Relaxed structures: Mg4PdAg2

In Mg4PdAg2, every Pd atom was replaced by Li, Cu or Au. Each began in the structure of Mg4PdAg2, and the atoms and the lattice relaxed within its symmetry.

Mg4LiAg2 (R-3m), relaxed in PBEsol:
{"group": "R-3m", "cell": {"a": 4.677, "c": 21.864}, "sites": [["Ag", "6c", 0, 0, 0.2576], ["Li", "3a", 0, 0, 0], ["Mg", "6c", 0, 0, 0.1307], ["Mg", "6c", 0, 0, 0.387]]}

Mg4LiAg2 (R-3m), relaxed in r2SCAN+SOC:
{"group": "R-3m", "cell": {"a": 4.693, "c": 22.045}, "sites": [["Ag", "6c", 0, 0, 0.2569], ["Li", "3a", 0, 0, 0], ["Mg", "6c", 0, 0, 0.1305], ["Mg", "6c", 0, 0, 0.386]]}

Mg4AuAg2 (R-3m), relaxed in PBEsol:
{"group": "R-3m", "cell": {"a": 4.604, "c": 22.042}, "sites": [["Ag", "6c", 0, 0, 0.2534], ["Au", "3a", 0, 0, 0], ["Mg", "6c", 0, 0, 0.1278], ["Mg", "6c", 0, 0, 0.379]]}

Mg4AuAg2 (R-3m), relaxed in r2SCAN+SOC:
{"group": "R-3m", "cell": {"a": 4.619, "c": 22.175}, "sites": [["Ag", "6c", 0, 0, 0.2524], ["Au", "3a", 0, 0, 0], ["Mg", "6c", 0, 0, 0.1272], ["Mg", "6c", 0, 0, 0.3776]]}

Mg4LiAg2 (R-3m), held on the lattice of Mg4PdAg2, relaxed in r2SCAN:
{"group": "R-3m", "cell": {"a": 4.57, "c": 22.188}, "sites": [["Ag", "6c", 0, 0, 0.2559], ["Li", "3a", 0, 0, 0], ["Mg", "6c", 0, 0, 0.1301], ["Mg", "6c", 0, 0, 0.3837]]}

Mg4LiAg2 (R-3m), held on the lattice of Mg4PdAg2, relaxed in PBEsol:
{"group": "R-3m", "cell": {"a": 4.553, "c": 21.999}, "sites": [["Ag", "6c", 0, 0, 0.2564], ["Li", "3a", 0, 0, 0], ["Mg", "6c", 0, 0, 0.1303], ["Mg", "6c", 0, 0, 0.3845]]}

Mg4LiAg2 (R-3m), held on the lattice of Mg4PdAg2, relaxed in r2SCAN+SOC:
{"group": "R-3m", "cell": {"a": 4.568, "c": 22.192}, "sites": [["Ag", "6c", 0, 0, 0.2559], ["Li", "3a", 0, 0, 0], ["Mg", "6c", 0, 0, 0.1301], ["Mg", "6c", 0, 0, 0.3837]]}
